Trigonal Cd4GeTe5 from first principles

This crystal was modelled from Cd4SnTe5 (R-3m; itself made from Pb4SnTe5 by substitution) by replacing Sn by Ge.

The geometry is from r2SCAN (our DFT code, 500 eV cutoff) under symmetry constraints. Single-point runs followed with rMS-RPBEl (VASP). Values from PBEsol (our DFT code) and the machine-learned potential SevenNet-l3i5 follow a separate relaxation.

Computing times, on virtual CPUs of a shared AMD EPYC server
Method | k-points | One run
r2SCAN (our DFT code) | 8×8×8 | 2.9 min on 2 CPUs
r2SCAN (VASP) | 8×8×8 | not given
PBEsol (our DFT code) | 8×8×8 | 2.6 min on 1 CPU
rMS-RPBEl (VASP) | 8×8×8 | not given
r2SCAN+SOC (our DFT code) | 8×8×8 | 2.8 min on 6 CPUs
HSE06 (our DFT code) | 8×8×8 | 3.8 min on 16 CPUs
SevenNet-l3i5 | n/a | under 1 s on 1 CPU
One run is the wall time to compute the 10-atom cell from scratch, at fixed geometry with those k-points, plus any analysis of its bands, orbitals and charges, which differs between methods.

A machine-learned potential finds that this structure, once disturbed, distorts and gains at least 46 meV per atom. rMS-RPBEl is a regularised meta-GGA “made simple”, meant for molecules on metals. The density of states is a broadened average over interpolated bands, and can be 20% or more from the value at the Fermi level itself.

data_Cd4GeTe5
_symmetry_space_group_name_H-M 'R-3m'
_symmetry_Int_Tables_number 166
_cell_length_a 4.283
_cell_length_b 4.283
_cell_length_c 52.448
_cell_angle_alpha 90
_cell_angle_beta 90
_cell_angle_gamma 120
loop_
_atom_site_label
_atom_site_fract_x
_atom_site_fract_y
_atom_site_fract_z
Cd1 0 0 0.4001
Cd2 0 0 0.1999
Ge1 0 0 0
Te1 0 0 0.3013
Te2 0 0 0.5
Te3 0 0 0.0991

Formation energy (eV/atom): r2SCAN gives −0.328, PBEsol gives −0.237, SevenNet-l3i5 gives −0.244
Volume per atom (Å³): r2SCAN gives 27.78, PBEsol gives 26.68, SevenNet-l3i5 gives 28.50
Bulk modulus (GPa): SevenNet-l3i5 gives 48
Density of states at E_F (states/eV per atom): r2SCAN gives 0.22, PBEsol gives 0.29, rMS-RPBEl gives 0.29

It has no band gap in r2SCAN, and the states at the Fermi level are mainly Te p. It has none in HSE06 either.

At 0 K, SevenNet-l3i5 finds it unstable, with imaginary vibration at the zone centre (down to 47i cm⁻¹).